Orthorhombic PCl3 from first principles

This crystal was derived from PF3 (Ama2) by replacing F by Cl.

We optimised the atoms and lattice with plane-wave HSE06+D3 in VASP, keeping the symmetry. We then ran LAK (VASP) on the result. For comparison we relaxed it with r2SCAN+D3(BJ) (VASP) and the machine-learned potential PET-MAD-S 1.6+D3(BJ).

Computing times, on virtual CPUs of a shared Intel Xeon server
Method | k-points | One run
HSE06+D3 (VASP) | 2×4×4 | 3.3 min on 16 CPUs
r2SCAN+D3(BJ) (VASP) | 3×5×5 | 4.9 min on 2 CPUs
LAK (VASP) | 3×5×5 | 9.2 min on 2 CPUs
MS0 (VASP) | 3×5×5 | 12 min on 1 CPU
DD-RSH-CAM (VASP) | 1×3×3 | 95 s on 2 CPUs
HSE06+BSE (VASP) | 2×5×5 | 22 min on 16 CPUs
PET-MAD-S 1.6+D3(BJ) | n/a | under 1 s on 1 CPU
One run is the wall time to compute the 8-atom cell from scratch, at fixed geometry with those k-points, plus any analysis of its bands, orbitals and charges, which differs between methods. One run of DD-RSH-CAM (VASP) leaves out the run for its permittivity. Semilocal runs correct the energies, forces and stresses of HSE06+D3 (VASP) for a coarse k-mesh, and a single run's time leaves them out. The time of a method with +BSE in its name includes its semilocal bands and screening, but not the run whose gap it borrows.

The cell's proportions changed by 31% as it relaxed. The formation energy's elemental references include orthorhombic P. HSE06+D3 (VASP): In tests on layered crystals, this functional mostly had a layer's own lattice within 1%, but put the layers 2 to 3% too far apart. The HSE06+D3 k-mesh is coarse, which can put its gap about 0.05 eV off.

Orthorhombic, Ama2 (No. 40), with a = 9.991 Å, b = 11.379 Å, c = 4.818 Å
Cl 4b (1/4, 0.0396, 0.872), 8c (0.593, 0.1489, 0.217)
P 4b (1/4, 0.3634, 0.447)

P has 3 Cl at 2.04 Å.

At 0 K, PET-MAD-S 1.6+D3(BJ) finds a vibration that is very soft or unstable.

Band gap (eV): HSE06+D3 gives 5.29, r2SCAN+D3(BJ) gives 4.22, LAK gives 4.50
Formation energy (eV/atom): r2SCAN+D3(BJ) gives −0.833, PET-MAD-S 1.6+D3(BJ) gives −0.840
Volume per atom (Å³): HSE06+D3 gives 34.24, r2SCAN+D3(BJ) gives 29.61, PET-MAD-S 1.6+D3(BJ) gives 29.96
Bulk modulus (GPa): PET-MAD-S 1.6+D3(BJ) gives 6
Harmonic-mean electron mass (m_e): r2SCAN+D3(BJ) gives 1.362

In HSE06+D3 the gap is indirect; the valence edge is mainly Cl p; the conduction edge is mainly P p and Cl p. In VASP, rev-vdW-DF2 gives a volume per atom of 29.24 Å³ (while in Quantum ESPRESSO it gives 29.85 Å³). The hybrid DD-RSH-CAM in the program VASP disagrees on the band gap, giving 7.67 eV. Local-orbital vdW-DF-C09 in the program SIESTA disagrees on the volume per atom, giving 25.72 Å³. Excitons were added by the Bethe-Salpeter equation (HSE06+BSE, in VASP), on PBEsol bands moved rigidly to the gap of HSE06+D3. In tests, such excitons' binding energies lay up to 35% above those of published calculations. The ions are held still. In a polar crystal their screening weakens the real binding, at times severalfold if it is well under 1 eV. The equation's k-mesh and limited bands can put its refractive index 5% off, or 10% near the absorption edge. HSE06's gap is often 1 to 3 eV too narrow in a wide-gap crystal, and about 1 eV in a thin film, which puts the excitons too low by as much, and an index up to 15% too high. In HSE06+BSE, the lowest direct exciton's binding energy is 2.56 eV, the lowest bright exciton's energy is 3.31 eV and the mean refractive index at 589 nm is 1.80. The binding energy counts from the smallest direct gap, and that exciton is dark or weak.